Computed properties of In2Se2S3 (C2/m)

In2Se2S3 was built from In2Se5 (C2/m) by replacing 60% of the Se by S in an ordered pattern.

We optimised the atoms and lattice with plane-wave r2SCAN+D3(BJ) in VASP, keeping the symmetry. We then ran the hybrid HSE06+D3(BJ) (VASP) on the result. For comparison we relaxed it with rev-vdW-DF2 (Quantum ESPRESSO).

Computing times, on virtual CPUs of a shared AMD EPYC server
Method | k-points | One run
r2SCAN+D3(BJ) (VASP) | 7×7×7 | not given
r2SCAN+D3(BJ) (GPAW) | 7×7×7 | 12 min on 8 CPUs
rev-vdW-DF2 (Quantum ESPRESSO) | 7×7×7 | not given
r2SCAN+D4 (VASP) | 7×7×7 | not given
MS-PBEl (VASP) | 7×7×7 | not given
B3PW91 (VASP) | 4×4×4 | not given
HSE06+D3(BJ) (VASP) | 4×4×4 | not given
One run is the wall time to compute the 7-atom cell from scratch, at fixed geometry with those k-points, plus any analysis of its bands, orbitals and charges, which differs between methods.

A machine-learned potential finds that this structure, once disturbed, distorts and gains at least 42 meV per atom. The formation energy's elemental references include the S8 molecule.

The crystal is monoclinic (C2/m). Its primitive cell in POSCAR format:
In2Se2S3
1.0
0 -3.7897 0
-6.1918 1.8949 -0.0257
-1.1705 1.8949 -7.4966
S Se In
3 2 2
Direct
0 0 0
0.8243 0.249 0.3997
0.1757 0.751 0.6003
0.6002 0.2844 0.916
0.3998 0.7156 0.084
0.6109 0.8368 0.3849
0.3891 0.1632 0.6151

Method | Band gap (eV) | Formation energy (eV/atom) | Volume per atom (Å³) | Harmonic-mean electron mass (m_e)
r2SCAN+D3(BJ) | 1.06 | −0.416 | 25.11 | 0.247
HSE06+D3(BJ) | 1.40 | n/a | n/a | n/a
rev-vdW-DF2 | 0.70 | −0.339 | 25.17 | 0.211

In r2SCAN+D3(BJ) the gap is indirect; the valence edge is mainly Se p; the conduction edge is mainly S p and Se p. The hybrid B3PW91 in the program VASP disagrees on the band gap, giving 1.77 eV.

At 0 K, the machine-learned potential SevenNet-l3i5+D3(BJ) finds it unstable, with imaginary vibration at the zone centre (down to 190i cm⁻¹).